Computed properties of W2MoGa2 (P4/mbm)

This crystal was built from Ta2MoGa2 (P4/mbm) by replacing Ta by W.

We optimised the atoms and lattice with plane-wave r2SCAN in VASP, keeping the symmetry. We then ran TPSS (VASP) on the result. For comparison we relaxed it with PBEsol (GPAW) and the machine-learned potential PET-OMAD-S.

Computing times, on virtual CPUs of a shared AMD EPYC server
Method | k-points | One run
r2SCAN (VASP) | 5×5×9 | not given
r2SCAN (GPAW) | 5×5×9 | 2.3 min on 4 CPUs
PBEsol (GPAW) | 5×5×9 | 98 s on 2 CPUs
mBEEF (VASP) | 5×5×9 | not given
TPSS (VASP) | 5×5×9 | not given
PET-OMAD-S | n/a | under 1 s on 1 CPU
One run is the wall time to compute the 10-atom cell from scratch, at fixed geometry with those k-points, plus any analysis of its bands, orbitals and charges, which differs between methods.

A machine-learned potential finds that this structure, once disturbed, distorts and gains at least 66 meV per atom. The density of states is a broadened average over interpolated bands, and can be 20% or more from the value at the Fermi level itself.

data_W2MoGa2
_symmetry_space_group_name_H-M 'P4/mbm'
_symmetry_Int_Tables_number 127
_cell_length_a 6.691
_cell_length_b 6.691
_cell_length_c 3.383
_cell_angle_alpha 90
_cell_angle_beta 90
_cell_angle_gamma 90
loop_
_atom_site_label
_atom_site_fract_x
_atom_site_fract_y
_atom_site_fract_z
Ga1 0.1305 0.3695 0.5
Mo1 0 0 0.5
W1 0.3303 0.1697 0

At 0 K, PET-OMAD-S finds no imaginary vibration in a supercell of 20 atoms. In r2SCAN it is unstable against its elements.

Method | Formation energy (eV/atom) | Volume per atom (Å³) | Bulk modulus (GPa) | Density of states at E_F (states/eV per atom)
r2SCAN | 0.252 | 15.15 | n/a | 0.61
PBEsol | 0.260 | 15.08 | n/a | 0.69
PET-OMAD-S | 0.241 | 14.90 | 228 | n/a
TPSS | n/a | n/a | n/a | 0.68

It has no band gap in r2SCAN, and the states at the Fermi level are mainly W d and Mo d.